Relaxed structures: GdTe2

In GdTe2, a fraction x of the Gd atoms was replaced by Nd. Every composition used one cell of 12 atoms with 4 of these sites, and the atoms and the lattice relaxed.

GdTe2 (P4/nmm), spin-polarized, relaxed in PBEsol (VASP):
{"group": "P4/nmm", "origin": 2, "cell": {"a": 4.391, "c": 8.833}, "sites": [["Gd", "2c", 0.25, 0.25, 0.7281], ["Te", "2a", 0.25, 0.75, 0], ["Te", "2c", 0.25, 0.25, 0.3692]]}

NdTe2 (P4/nmm), spin-polarized, relaxed in PBEsol (VASP):
{"group": "P4/nmm", "origin": 2, "cell": {"a": 4.419, "c": 9.013}, "sites": [["Nd", "2c", 0.25, 0.25, 0.2772], ["Te", "2a", 0.25, 0.75, 0], ["Te", "2c", 0.25, 0.25, 0.635]]}

NdTe2 (P4/nmm), spin-polarized, relaxed in optPBE-vdW (VASP):
{"group": "P4/nmm", "origin": 2, "cell": {"a": 4.522, "c": 9.308}, "sites": [["Nd", "2c", 0.25, 0.25, 0.7196], ["Te", "2a", 0.25, 0.75, 0], ["Te", "2c", 0.25, 0.25, 0.3663]]}

NdTe2 (P4/nmm), spin-polarized, relaxed in r2SCAN (VASP):
{"group": "P4/nmm", "origin": 2, "cell": {"a": 4.495, "c": 9.28}, "sites": [["Nd", "2c", 0.25, 0.25, 0.7198], ["Te", "2a", 0.25, 0.75, 0], ["Te", "2c", 0.25, 0.25, 0.3673]]}

NdTe2 (P4/nmm), spin-polarized, relaxed in rMS-RPBEl (VASP):
{"group": "P4/nmm", "origin": 2, "cell": {"a": 4.481, "c": 9.244}, "sites": [["Nd", "2c", 0.25, 0.25, 0.7218], ["Te", "2a", 0.25, 0.75, 0], ["Te", "2c", 0.25, 0.25, 0.3672]]}
